Relaxed structures: AlBNSb

Hydrostatic pressure was applied to AlBNSb. The atoms and the lattice relaxed at each pressure.

AlBNSb (P3m1), unstable to distortion according to a learned potential, relaxed in r2SCAN+rVV10 (VASP):
{"group": "P3m1", "cell": {"a": 3.241, "c": 19.591}, "sites": [["Al", "1a", 0, 0, 0.6367], ["Al", "1c", "2/3", "1/3", 0.1547], ["Al", "1c", "2/3", "1/3", 0.93], ["B", "1a", 0, 0, 0.0319], ["B", "1a", 0, 0, 0.2632], ["B", "1c", "2/3", "1/3", 0.4323], ["N", "1a", 0, 0, 0.1847], ["N", "1a", 0, 0, 0.9573], ["N", "1c", "2/3", "1/3", 0.059], ["Sb", "1a", 0, 0, 0.4875], ["Sb", "1c", "2/3", "1/3", 0.3209], ["Sb", "1c", "2/3", "1/3", 0.7917]]}

AlBNSb (P3m1), unstable to distortion according to a learned potential, relaxed in rev-vdW-DF2 (VASP):
{"group": "P3m1", "cell": {"a": 3.251, "c": 19.725}, "sites": [["Al", "1a", 0, 0, 0.6419], ["Al", "1c", "2/3", "1/3", 0.1539], ["Al", "1c", "2/3", "1/3", 0.9289], ["B", "1a", 0, 0, 0.0314], ["B", "1a", 0, 0, 0.2623], ["B", "1c", "2/3", "1/3", 0.4316], ["N", "1a", 0, 0, 0.1845], ["N", "1a", 0, 0, 0.957], ["N", "1c", "2/3", "1/3", 0.0585], ["Sb", "1a", 0, 0, 0.4885], ["Sb", "1c", "2/3", "1/3", 0.3206], ["Sb", "1c", "2/3", "1/3", 0.7909]]}

AlBNSb (P3m1), at 2 GPa, relaxed in r2SCAN+rVV10 (VASP):
{"group": "P3m1", "cell": {"a": 3.222, "c": 19.331}, "sites": [["Al", "1a", 0, 0, 0.6404], ["Al", "1c", "2/3", "1/3", 0.1545], ["Al", "1c", "2/3", "1/3", 0.9275], ["B", "1a", 0, 0, 0.0306], ["B", "1a", 0, 0, 0.2639], ["B", "1c", "2/3", "1/3", 0.4347], ["N", "1a", 0, 0, 0.1845], ["N", "1a", 0, 0, 0.9549], ["N", "1c", "2/3", "1/3", 0.0577], ["Sb", "1a", 0, 0, 0.4909], ["Sb", "1c", "2/3", "1/3", 0.3224], ["Sb", "1c", "2/3", "1/3", 0.7879]]}

AlBNSb (P3m1), at 2 GPa, relaxed in rev-vdW-DF2 (VASP):
{"group": "P3m1", "cell": {"a": 3.228, "c": 19.537}, "sites": [["Al", "1a", 0, 0, 0.6428], ["Al", "1c", "2/3", "1/3", 0.154], ["Al", "1c", "2/3", "1/3", 0.9271], ["B", "1a", 0, 0, 0.0307], ["B", "1a", 0, 0, 0.2629], ["B", "1c", "2/3", "1/3", 0.4334], ["N", "1a", 0, 0, 0.1846], ["N", "1a", 0, 0, 0.9555], ["N", "1c", "2/3", "1/3", 0.0578], ["Sb", "1a", 0, 0, 0.4909], ["Sb", "1c", "2/3", "1/3", 0.3218], ["Sb", "1c", "2/3", "1/3", 0.7886]]}

AlBNSb (P3m1), at 4 GPa, relaxed in r2SCAN+rVV10 (VASP):
{"group": "P3m1", "cell": {"a": 3.203, "c": 19.14}, "sites": [["Al", "1a", 0, 0, 0.6431], ["Al", "1c", "2/3", "1/3", 0.1543], ["Al", "1c", "2/3", "1/3", 0.9256], ["B", "1a", 0, 0, 0.0296], ["B", "1a", 0, 0, 0.2644], ["B", "1c", "2/3", "1/3", 0.4365], ["N", "1a", 0, 0, 0.1843], ["N", "1a", 0, 0, 0.9532], ["N", "1c", "2/3", "1/3", 0.0567], ["Sb", "1a", 0, 0, 0.4936], ["Sb", "1c", "2/3", "1/3", 0.3235], ["Sb", "1c", "2/3", "1/3", 0.7852]]}

AlBNSb (P3m1), at 4 GPa, relaxed in rev-vdW-DF2 (VASP):
{"group": "P3m1", "cell": {"a": 3.208, "c": 19.378}, "sites": [["Al", "1a", 0, 0, 0.6433], ["Al", "1c", "2/3", "1/3", 0.154], ["Al", "1c", "2/3", "1/3", 0.9256], ["B", "1a", 0, 0, 0.0302], ["B", "1a", 0, 0, 0.2634], ["B", "1c", "2/3", "1/3", 0.4348], ["N", "1a", 0, 0, 0.1846], ["N", "1a", 0, 0, 0.9544], ["N", "1c", "2/3", "1/3", 0.0572], ["Sb", "1a", 0, 0, 0.493], ["Sb", "1c", "2/3", "1/3", 0.3229], ["Sb", "1c", "2/3", "1/3", 0.7866]]}

AlBNSb (P3m1), at 6 GPa, relaxed in r2SCAN+rVV10 (VASP):
{"group": "P3m1", "cell": {"a": 3.184, "c": 19.002}, "sites": [["Al", "1a", 0, 0, 0.6457], ["Al", "1c", "2/3", "1/3", 0.1541], ["Al", "1c", "2/3", "1/3", 0.9237], ["B", "1a", 0, 0, 0.0288], ["B", "1a", 0, 0, 0.2646], ["B", "1c", "2/3", "1/3", 0.4377], ["N", "1a", 0, 0, 0.1842], ["N", "1a", 0, 0, 0.9518], ["N", "1c", "2/3", "1/3", 0.056], ["Sb", "1a", 0, 0, 0.496], ["Sb", "1c", "2/3", "1/3", 0.3245], ["Sb", "1c", "2/3", "1/3", 0.783]]}

AlBNSb (P3m1), at 6 GPa, relaxed in rev-vdW-DF2 (VASP):
{"group": "P3m1", "cell": {"a": 3.19, "c": 19.173}, "sites": [["Al", "1a", 0, 0, 0.6463], ["Al", "1c", "2/3", "1/3", 0.1537], ["Al", "1c", "2/3", "1/3", 0.9233], ["B", "1a", 0, 0, 0.0291], ["B", "1a", 0, 0, 0.264], ["B", "1c", "2/3", "1/3", 0.4369], ["N", "1a", 0, 0, 0.1845], ["N", "1a", 0, 0, 0.9524], ["N", "1c", "2/3", "1/3", 0.0561], ["Sb", "1a", 0, 0, 0.496], ["Sb", "1c", "2/3", "1/3", 0.3242], ["Sb", "1c", "2/3", "1/3", 0.7836]]}
